Relaxed structures: In3Se2S2

Biaxial strain was applied to In3Se2S2 in the (001) plane. Positive strain is tensile. Indices refer to the conventional cell of the ordered crystal (C2/m). The atoms and the rest of the lattice relaxed, so that the only stress is the imposed one.

In3Se2S2 (C2/m), relaxed in r2SCAN+D3(BJ) (our DFT code):
{"group": "C2/m", "cell": {"a": 12.796, "b": 3.865, "c": 6.713, "beta": 98.05}, "sites": [["In", "2a", 0, 0, 0], ["In", "4i", 0.2428, 0.5, 0.251], ["S", "4i", 0.131, 0.5, 0.8869], ["Se", "4i", 0.1223, 0, 0.3815]]}

In3Se2S2 (C2/m), relaxed in HSE06 (our DFT code):
{"group": "C2/m", "cell": {"a": 12.934, "b": 3.883, "c": 6.753, "beta": 98.22}, "sites": [["In", "2a", 0, 0, 0], ["In", "4i", 0.2431, 0.5, 0.2494], ["S", "4i", 0.1321, 0.5, 0.8894], ["Se", "4i", 0.1254, 0, 0.3793]]}

In3Se2S2 (C2/m), relaxed in LDA (SIESTA):
{"group": "C2/m", "cell": {"a": 12.669, "b": 3.854, "c": 6.622, "beta": 97.3}, "sites": [["In", "2a", 0, 0, 0], ["In", "4i", 0.2378, 0.5, 0.2507], ["S", "4i", 0.1312, 0.5, 0.8837], ["Se", "4i", 0.118, 0, 0.3894]]}

In3Se2S2 (C2/m), -1.5% biaxial strain in the (001) plane, relaxed in r2SCAN (our DFT code):
{"group": "C2/m", "cell": {"a": 12.718, "b": 3.828, "c": 6.841, "beta": 98.22}, "sites": [["In", "2a", 0, 0, 0], ["In", "4i", 0.2447, 0.5, 0.2525], ["S", "4i", 0.131, 0.5, 0.8897], ["Se", "4i", 0.1222, 0, 0.3789]]}

In3Se2S2 (C2/m), -1.5% biaxial strain in the (001) plane, relaxed in PBEsol (our DFT code):
{"group": "C2/m", "cell": {"a": 12.579, "b": 3.801, "c": 6.767, "beta": 97.99}, "sites": [["In", "2a", 0, 0, 0], ["In", "4i", 0.2419, 0.5, 0.2521], ["S", "4i", 0.1308, 0.5, 0.8874], ["Se", "4i", 0.1189, 0, 0.383]]}

In3Se2S2 (C2/m), -1.5% biaxial strain in the (001) plane, relaxed in r2SCAN+D3(BJ) (our DFT code):
{"group": "C2/m", "cell": {"a": 12.604, "b": 3.807, "c": 6.786, "beta": 98.11}, "sites": [["In", "2a", 0, 0, 0], ["In", "4i", 0.2438, 0.5, 0.2533], ["S", "4i", 0.1308, 0.5, 0.8879], ["Se", "4i", 0.1201, 0, 0.3812]]}

In3Se2S2 (C2/m), -1.5% biaxial strain in the (001) plane, relaxed in HSE06 (our DFT code):
{"group": "C2/m", "cell": {"a": 12.74, "b": 3.825, "c": 6.82, "beta": 98.19}, "sites": [["In", "2a", 0, 0, 0], ["In", "4i", 0.2437, 0.5, 0.2515], ["S", "4i", 0.1317, 0.5, 0.8898], ["Se", "4i", 0.123, 0, 0.3794]]}

In3Se2S2 (C2/m), -1.5% biaxial strain in the (001) plane, relaxed in LDA (SIESTA):
{"group": "C2/m", "cell": {"a": 12.477, "b": 3.796, "c": 6.706, "beta": 97.59}, "sites": [["In", "2a", 0, 0, 0], ["In", "4i", 0.2389, 0.5, 0.2527], ["S", "4i", 0.1309, 0.5, 0.885], ["Se", "4i", 0.1159, 0, 0.3882]]}

In3Se2S2 (C2/m), -3% biaxial strain in the (001) plane, relaxed in r2SCAN (our DFT code):
{"group": "C2/m", "cell": {"a": 12.525, "b": 3.769, "c": 6.924, "beta": 98.28}, "sites": [["In", "2a", 0, 0, 0], ["In", "4i", 0.2459, 0.5, 0.2553], ["S", "4i", 0.1309, 0.5, 0.8909], ["Se", "4i", 0.12, 0, 0.3784]]}

In3Se2S2 (C2/m), -3% biaxial strain in the (001) plane, relaxed in PBEsol (our DFT code):
{"group": "C2/m", "cell": {"a": 12.387, "b": 3.744, "c": 6.85, "beta": 98.15}, "sites": [["In", "2a", 0, 0, 0], ["In", "4i", 0.243, 0.5, 0.2549], ["S", "4i", 0.1309, 0.5, 0.8888], ["Se", "4i", 0.1166, 0, 0.3826]]}

In3Se2S2 (C2/m), -3% biaxial strain in the (001) plane, relaxed in r2SCAN+D3(BJ) (our DFT code):
{"group": "C2/m", "cell": {"a": 12.412, "b": 3.749, "c": 6.872, "beta": 98.23}, "sites": [["In", "2a", 0, 0, 0], ["In", "4i", 0.2451, 0.5, 0.2559], ["S", "4i", 0.1307, 0.5, 0.8891], ["Se", "4i", 0.118, 0, 0.3805]]}

In3Se2S2 (C2/m), -3% biaxial strain in the (001) plane, relaxed in HSE06 (our DFT code):
{"group": "C2/m", "cell": {"a": 12.546, "b": 3.767, "c": 6.906, "beta": 98.25}, "sites": [["In", "2a", 0, 0, 0], ["In", "4i", 0.2449, 0.5, 0.2542], ["S", "4i", 0.1314, 0.5, 0.8908], ["Se", "4i", 0.1207, 0, 0.3789]]}

In3Se2S2 (C2/m), -3% biaxial strain in the (001) plane, relaxed in LDA (SIESTA):
{"group": "C2/m", "cell": {"a": 12.287, "b": 3.739, "c": 6.804, "beta": 97.94}, "sites": [["In", "2a", 0, 0, 0], ["In", "4i", 0.2406, 0.5, 0.2554], ["S", "4i", 0.1309, 0.5, 0.8871], ["Se", "4i", 0.1139, 0, 0.3865]]}

In3Se2S2 (C2/m), -4.5% biaxial strain in the (001) plane, relaxed in r2SCAN (our DFT code):
{"group": "C2/m", "cell": {"a": 12.331, "b": 3.711, "c": 7.021, "beta": 98.35}, "sites": [["In", "2a", 0, 0, 0], ["In", "4i", 0.2478, 0.5, 0.2589], ["S", "4i", 0.1311, 0.5, 0.8924], ["Se", "4i", 0.118, 0, 0.3776]]}

In3Se2S2 (C2/m), -4.5% biaxial strain in the (001) plane, relaxed in PBEsol (our DFT code):
{"group": "C2/m", "cell": {"a": 12.196, "b": 3.686, "c": 6.949, "beta": 98.33}, "sites": [["In", "2a", 0, 0, 0], ["In", "4i", 0.2447, 0.5, 0.2584], ["S", "4i", 0.1313, 0.5, 0.8909], ["Se", "4i", 0.1144, 0, 0.3817]]}

In3Se2S2 (C2/m), -4.5% biaxial strain in the (001) plane, relaxed in r2SCAN+D3(BJ) (our DFT code):
{"group": "C2/m", "cell": {"a": 12.221, "b": 3.691, "c": 6.973, "beta": 98.36}, "sites": [["In", "2a", 0, 0, 0], ["In", "4i", 0.247, 0.5, 0.2596], ["S", "4i", 0.131, 0.5, 0.891], ["Se", "4i", 0.1161, 0, 0.3794]]}

In3Se2S2 (C2/m), -4.5% biaxial strain in the (001) plane, relaxed in HSE06 (our DFT code):
{"group": "C2/m", "cell": {"a": 12.353, "b": 3.709, "c": 7.008, "beta": 98.34}, "sites": [["In", "2a", 0, 0, 0], ["In", "4i", 0.2467, 0.5, 0.2579], ["S", "4i", 0.1313, 0.5, 0.8925], ["Se", "4i", 0.1186, 0, 0.3778]]}

In3Se2S2 (C2/m), -4.5% biaxial strain in the (001) plane, relaxed in LDA (SIESTA):
{"group": "C2/m", "cell": {"a": 12.097, "b": 3.681, "c": 6.918, "beta": 98.28}, "sites": [["In", "2a", 0, 0, 0], ["In", "4i", 0.2429, 0.5, 0.2591], ["S", "4i", 0.1314, 0.5, 0.8902], ["Se", "4i", 0.112, 0, 0.3845]]}

In3Se2S2 (C2/m), -4.5% biaxial strain in the (001) plane, other dimensions held, relaxed in r2SCAN (our DFT code):
{"group": "C2/m", "cell": {"a": 12.331, "b": 3.711, "c": 6.764, "beta": 97.89}, "sites": [["In", "2a", 0, 0, 0], ["In", "4i", 0.2434, 0.5, 0.2563], ["S", "4i", 0.1305, 0.5, 0.8864], ["Se", "4i", 0.1156, 0, 0.3842]]}

In3Se2S2 (C2/m), -4.5% biaxial strain in the (001) plane, other dimensions held, relaxed in PBEsol (our DFT code):
{"group": "C2/m", "cell": {"a": 12.196, "b": 3.686, "c": 6.688, "beta": 97.55}, "sites": [["In", "2a", 0, 0, 0], ["In", "4i", 0.2402, 0.5, 0.2559], ["S", "4i", 0.1304, 0.5, 0.8836], ["Se", "4i", 0.112, 0, 0.389]]}

In3Se2S2 (C2/m), -4.5% biaxial strain in the (001) plane, other dimensions held, relaxed in r2SCAN+D3(BJ) (our DFT code):
{"group": "C2/m", "cell": {"a": 12.22, "b": 3.691, "c": 6.708, "beta": 97.68}, "sites": [["In", "2a", 0, 0, 0], ["In", "4i", 0.2425, 0.5, 0.2568], ["S", "4i", 0.1304, 0.5, 0.8847], ["Se", "4i", 0.1138, 0, 0.3863]]}

In3Se2S2 (C2/m), -4.5% biaxial strain in the (001) plane, other dimensions held, relaxed in HSE06 (our DFT code):
{"group": "C2/m", "cell": {"a": 12.352, "b": 3.709, "c": 6.746, "beta": 97.86}, "sites": [["In", "2a", 0, 0, 0], ["In", "4i", 0.2424, 0.5, 0.2555], ["S", "4i", 0.1309, 0.5, 0.8863], ["Se", "4i", 0.1161, 0, 0.3849]]}

In3Se2S2 (C2/m), -4.5% biaxial strain in the (001) plane, other dimensions held, relaxed in LDA (SIESTA):
{"group": "C2/m", "cell": {"a": 12.098, "b": 3.681, "c": 6.616, "beta": 96.93}, "sites": [["In", "2a", 0, 0, 0], ["In", "4i", 0.2376, 0.5, 0.2556], ["S", "4i", 0.1303, 0.5, 0.8807], ["Se", "4i", 0.11, 0, 0.3931]]}
